In2Ga2SeTe3 (Pmm2)

The starting structure is that of InTe (Fm-3m), with 1/4 of the Te replaced by Se and 1/2 of the In replaced by Ga in one ordered arrangement.

Method
r2SCAN: meta-GGA DFT (VASP), gave the structure
PBEsol: plane-wave DFT (GPAW), relaxed for itself
MACE-MPA-0: machine-learned potential, relaxed for itself

Computing times, on virtual CPUs of a shared server
Method | k-points | One run
r2SCAN (VASP) | 10×7×5 | not given
r2SCAN (GPAW) | 10×7×5 | 3 min on 8 CPUs
PBEsol (GPAW) | 10×7×5 | 4.2 min on 2 CPUs
MACE-MPA-0 | n/a | under 1 s on 1 CPU
One run is the wall time to compute the 8-atom cell from scratch, at fixed geometry with those k-points, plus any analysis of its bands, orbitals and charges, which differs between methods.

A machine-learned potential finds that this structure, once disturbed, distorts and gains at least 12 meV per atom. The density of states is a broadened average over interpolated bands, and can be 20% or more from the value at the Fermi level itself. The k-mesh alone can make changes of about 3% in the density of states, so its trend here is hardly resolved.

Structure
Orthorhombic, Pmm2 (No. 25), with a = 4.197 Å, b = 6.023 Å, c = 8.446 Å
Ga 1a (0, 0, 0.483), 1d (1/2, 1/2, 0.253)
Se 1c (1/2, 0, 0.255)
In 1a (0, 0, 0.021), 1d (1/2, 1/2, 0.747)
Te 1b (0, 1/2, 0.488), 1b (0, 1/2, 0.009), 1c (1/2, 0, 0.745)

Stability
At 0 K, MACE-MPA-0 finds it unstable, with imaginary vibration at the zone centre (down to 90i cm⁻¹).

Properties
Method | Formation energy (eV/atom) | Volume per atom (Å³) | Density of states at E_F (states/eV per atom)
r2SCAN | −0.322 | 26.69 | 0.39
PBEsol | −0.282 | 25.67 | 0.40
MACE-MPA-0 | −0.307 | 27.43 | n/a

It has no band gap in r2SCAN.